Orthorhombic Ti3IrPd2Ge2Si from first principles

This crystal was derived from Ti3Pd3Ge2Si (P-62m) by replacing 33.3% of the Pd by Pt in an ordered pattern, then replacing Pt by Ir.

Method
VASP relaxed the cell in r2SCAN, with PBE PAW potentials (Si, Ti_sv, Ge_d, Pd, Ir), a 500 eV cutoff, Gaussian smearing of 0.1 eV. That geometry also served for the hybrid HSE06 (VASP). A copy was also relaxed with the machine-learned potential SevenNet-l3i5 and LDA (GPAW).

Computing times, on virtual CPUs of a shared Intel Xeon server
Method | k-points | One run
r2SCAN (VASP) | 6×6×9 | not given
LDA (GPAW) | 6×6×9 | 88 s on 8 CPUs
SCAN (VASP) | 6×6×9 | not given
MS-B86bl (VASP) | 6×6×9 | not given
HSE06 (VASP) | 6×6×8 | not given
SevenNet-l3i5 | n/a | under 1 s on 1 CPU
One run is the wall time to compute the 9-atom cell from scratch, at fixed geometry with those k-points, plus any analysis of its bands, orbitals and charges, which differs between methods. HSE06 (VASP) takes its exact exchange from every second k-point along each axis.

A machine-learned potential finds that this structure, once disturbed, distorts and gains at least 21 meV per atom. Optical values are for the mean permittivity over polarisations, from direct transitions, broadened by 0.1 eV or more, and lack excitons, local fields and phonons. They have a k-mesh of their own (8×8×12), which can leave them a few per cent off. Free electrons have Gaussian fillings of 0.2 eV here, and an assumed damping of 0.1 eV. In tests on known metals, the reflectance of orange or red light was typically 5 points off, but up to 30 in coloured ones such as copper and gold. In tests on known crystals, the index and extinction at 193 nm were typically 0.1 off, and at times 0.6. HSE06 tends to make a metal's bands too wide and its moments too large, so a GGA is often nearer to measurement. The density of states is a broadened average over interpolated bands, and can be 20% or more from the value at the Fermi level itself.

Properties
Property | Method and value
Formation energy (eV/atom) | r2SCAN gives −0.800, SevenNet-l3i5 gives −0.775, LDA gives −0.822
Volume per atom (Å³) | r2SCAN gives 15.15, SevenNet-l3i5 gives 15.47, LDA gives 14.50
Reflectance at 589 nm (%) | r2SCAN gives 48.7
Refractive index at 589 nm | r2SCAN gives 3.48
Extinction coefficient at 193 nm | r2SCAN gives 2.09
Bulk modulus (GPa) | SevenNet-l3i5 gives 168
Density of states at E_F (states/eV per atom) | r2SCAN gives 0.71, HSE06 gives 0.45, LDA gives 0.74

It has no band gap in r2SCAN. It has none in HSE06 either.

Stability
At 0 K, SevenNet-l3i5 finds it unstable, with imaginary vibration in a supercell of 72 atoms (down to 60i cm⁻¹).

Structure
The crystal is orthorhombic, Amm2 (No. 38), with a = 3.700 Å, b = 11.374 Å, c = 6.478 Å. Its sites are Si 2a (0, 0, 0.993); Ti 2a (0, 0, 0.425), 4d (0, 0.2960, 0.293); Ge 4e (1/2, 0.3326, 0.000); Ir 2b (1/2, 0, 0.746); Pd 4e (1/2, 0.1247, 0.125).